Relaxed structures: Rh2O3

One point defect at a time was put into Rh2O3: O vacancy; Rh vacancy; O interstitial. The perfect cell has 40 atoms. Its lattice was held, and the atoms relaxed.

Rh2O3 (R-3c), relaxed in r2SCAN (VASP):
{"group": "R-3c", "cell": {"a": 5.146, "c": 13.888}, "sites": [["O", "18e", 0, 0.2998, 0.75], ["Rh", "12c", 0, 0, 0.1508]]}

A neutral O vacancy in Rh2O3 (R-3c), 40-atom cell, relaxed in r2SCAN (VASP):
{"group": "C2", "cell": {"a": 11.001, "b": 10.293, "c": 7.533, "beta": 95.22}, "sites": [["O", "2a", 0, 0.0992, 0], ["O", "2b", 0, 0.3996, 0.5], ["O", "2b", 0, 0.9004, 0.5], ["O", "4c", 0.0727, 0.3266, 0.1483], ["O", "4c", 0.0743, 0.6743, 0.652], ["O", "4c", 0.0752, 0.8231, 0.1503], ["O", "4c", 0.0754, 0.1749, 0.6497], ["O", "4c", 0.1731, 0.4264, 0.8476], ["O", "4c", 0.1735, 0.5755, 0.3463], ["O", "4c", 0.1744, 0.9237, 0.8509], ["O", "4c", 0.1756, 0.0749, 0.3511], ["O", "4c", 0.2482, 0.6497, 0.9997], ["O", "4c", 0.2499, 0.3501, 0.4981], ["Rh", "4c", 0.0989, 0.2502, 0.4001], ["Rh", "4c", 0.0991, 0.2503, 0.9005], ["Rh", "4c", 0.0991, 0.746, 0.9069], ["Rh", "4c", 0.0992, 0.7501, 0.4013], ["Rh", "4c", 0.1441, 0.5057, 0.0911], ["Rh", "4c", 0.1503, 0.5, 0.597], ["Rh", "4c", 0.1517, 0.9997, 0.6018], ["Rh", "4c", 0.1518, 0.9991, 0.0995]]}

A neutral O vacancy in Rh2O3 (R-3c), 40-atom cell, relaxed in PBEsol (VASP):
{"group": "C2", "cell": {"a": 10.94, "b": 10.218, "c": 7.485, "beta": 95.35}, "sites": [["O", "2a", 0, 0.0992, 0], ["O", "2b", 0, 0.3995, 0.5], ["O", "2b", 0, 0.9002, 0.5], ["O", "4c", 0.0727, 0.327, 0.1481], ["O", "4c", 0.0743, 0.6742, 0.6525], ["O", "4c", 0.0752, 0.8228, 0.1504], ["O", "4c", 0.0754, 0.1749, 0.6496], ["O", "4c", 0.173, 0.4267, 0.8478], ["O", "4c", 0.1734, 0.5754, 0.3458], ["O", "4c", 0.1735, 0.9236, 0.8503], ["O", "4c", 0.1757, 0.0749, 0.3509], ["O", "4c", 0.2481, 0.6497, 0.9998], ["O", "4c", 0.2499, 0.3502, 0.4979], ["Rh", "4c", 0.0991, 0.7457, 0.9072], ["Rh", "4c", 0.0991, 0.2502, 0.3997], ["Rh", "4c", 0.0993, 0.2504, 0.9003], ["Rh", "4c", 0.0994, 0.75, 0.4013], ["Rh", "4c", 0.1433, 0.5061, 0.0909], ["Rh", "4c", 0.1501, 0.5, 0.5971], ["Rh", "4c", 0.1514, 0.9996, 0.602], ["Rh", "4c", 0.1518, 0.9991, 0.0993]]}

A neutral Rh vacancy in Rh2O3 (R-3c), 40-atom cell, spin-polarized, relaxed in r2SCAN (VASP):
{"group": "R3", "cell": {"a": 10.293, "c": 13.888}, "sites": [["O", "9b", 0.0054, 0.8426, 0.2577], ["O", "9b", 0.0064, 0.655, 0.7519], ["O", "9b", 0.0142, 0.3353, 0.5816], ["O", "9b", 0.0148, 0.8305, 0.5829], ["O", "9b", 0.0193, 0.1871, 0.0803], ["O", "9b", 0.1506, 0.0013, 0.7494], ["O", "9b", 0.1691, 0.485, 0.082], ["O", "9b", 0.1691, 0.6856, 0.584], ["Rh", "3a", 0, 0, 0.3373], ["Rh", "3a", 0, 0, 0.6499], ["Rh", "3a", 0, 0, 0.849], ["Rh", "9b", 0.0005, 0.5013, 0.1508], ["Rh", "9b", 0.0012, 0.503, 0.6522], ["Rh", "9b", 0.011, 0.5055, 0.8485], ["Rh", "9b", 0.1623, 0.3339, 0.6832]]}

A neutral Rh vacancy in Rh2O3 (R-3c), 40-atom cell, spin-polarized, relaxed in PBEsol (VASP) (doubtful):
{"group": "R3", "cell": {"a": 10.218, "c": 13.819}, "sites": [["O", "9b", 0.0035, 0.8423, 0.2566], ["O", "9b", 0.0059, 0.6555, 0.7519], ["O", "9b", 0.0138, 0.3352, 0.5817], ["O", "9b", 0.0144, 0.8304, 0.5827], ["O", "9b", 0.0177, 0.1857, 0.08], ["O", "9b", 0.1506, 0.0013, 0.7496], ["O", "9b", 0.1688, 0.6851, 0.5845], ["O", "9b", 0.1688, 0.4862, 0.0824], ["Rh", "3a", 0, 0, 0.3365], ["Rh", "3a", 0, 0, 0.6499], ["Rh", "3a", 0, 0, 0.8494], ["Rh", "9b", 0.0002, 0.5012, 0.151], ["Rh", "9b", 0.0002, 0.4959, 0.3497], ["Rh", "9b", 0.001, 0.5029, 0.6531], ["Rh", "9b", 0.011, 0.5051, 0.848]]}

A neutral O interstitial in Rh2O3 (R-3c), 40-atom cell, relaxed in r2SCAN (VASP):
{"group": "C2", "cell": {"a": 11.001, "b": 10.293, "c": 7.533, "beta": 95.22}, "sites": [["O", "2a", 0, 0.1009, 0], ["O", "2a", 0, 0.5982, 0], ["O", "2b", 0, 0.8958, 0.5], ["O", "4c", 0.0001, 0.4202, 0.4053], ["O", "4c", 0.0735, 0.823, 0.1511], ["O", "4c", 0.0747, 0.1753, 0.648], ["O", "4c", 0.0773, 0.3226, 0.143], ["O", "4c", 0.0795, 0.6742, 0.654], ["O", "4c", 0.1661, 0.0723, 0.3523], ["O", "4c", 0.1731, 0.9249, 0.8492], ["O", "4c", 0.181, 0.5762, 0.3551], ["O", "4c", 0.1814, 0.4226, 0.8595], ["O", "4c", 0.2486, 0.8489, 0.4998], ["O", "4c", 0.2491, 0.149, 0.9982], ["Rh", "4c", 0.0983, 0.2487, 0.3903], ["Rh", "4c", 0.0995, 0.7491, 0.9018], ["Rh", "4c", 0.0999, 0.2487, 0.9], ["Rh", "4c", 0.1, 0.7477, 0.4028], ["Rh", "4c", 0.1465, 0.9987, 0.0963], ["Rh", "4c", 0.1475, 0.999, 0.5991], ["Rh", "4c", 0.1536, 0.4997, 0.1029], ["Rh", "4c", 0.1631, 0.5017, 0.6181]]}

A neutral O interstitial in Rh2O3 (R-3c), 40-atom cell, relaxed in PBEsol (VASP):
{"group": "C2", "cell": {"a": 10.94, "b": 10.218, "c": 7.485, "beta": 95.35}, "sites": [["O", "2a", 0, 0.1008, 0], ["O", "2a", 0, 0.5982, 0], ["O", "2b", 0, 0.8956, 0.5], ["O", "4c", 0.0004, 0.4215, 0.4049], ["O", "4c", 0.0733, 0.8227, 0.1512], ["O", "4c", 0.0749, 0.1754, 0.6477], ["O", "4c", 0.0771, 0.3227, 0.1428], ["O", "4c", 0.0795, 0.6742, 0.6541], ["O", "4c", 0.1661, 0.0724, 0.3525], ["O", "4c", 0.1732, 0.9249, 0.849], ["O", "4c", 0.1808, 0.5761, 0.3559], ["O", "4c", 0.1814, 0.4223, 0.8605], ["O", "4c", 0.2489, 0.8488, 0.4997], ["O", "4c", 0.2493, 0.1489, 0.9979], ["Rh", "4c", 0.0983, 0.249, 0.3903], ["Rh", "4c", 0.0998, 0.7491, 0.9018], ["Rh", "4c", 0.1, 0.2486, 0.8997], ["Rh", "4c", 0.1, 0.7475, 0.4026], ["Rh", "4c", 0.1463, 0.9987, 0.0966], ["Rh", "4c", 0.1473, 0.9989, 0.5991], ["Rh", "4c", 0.1533, 0.4997, 0.1034], ["Rh", "4c", 0.1633, 0.5015, 0.6189]]}
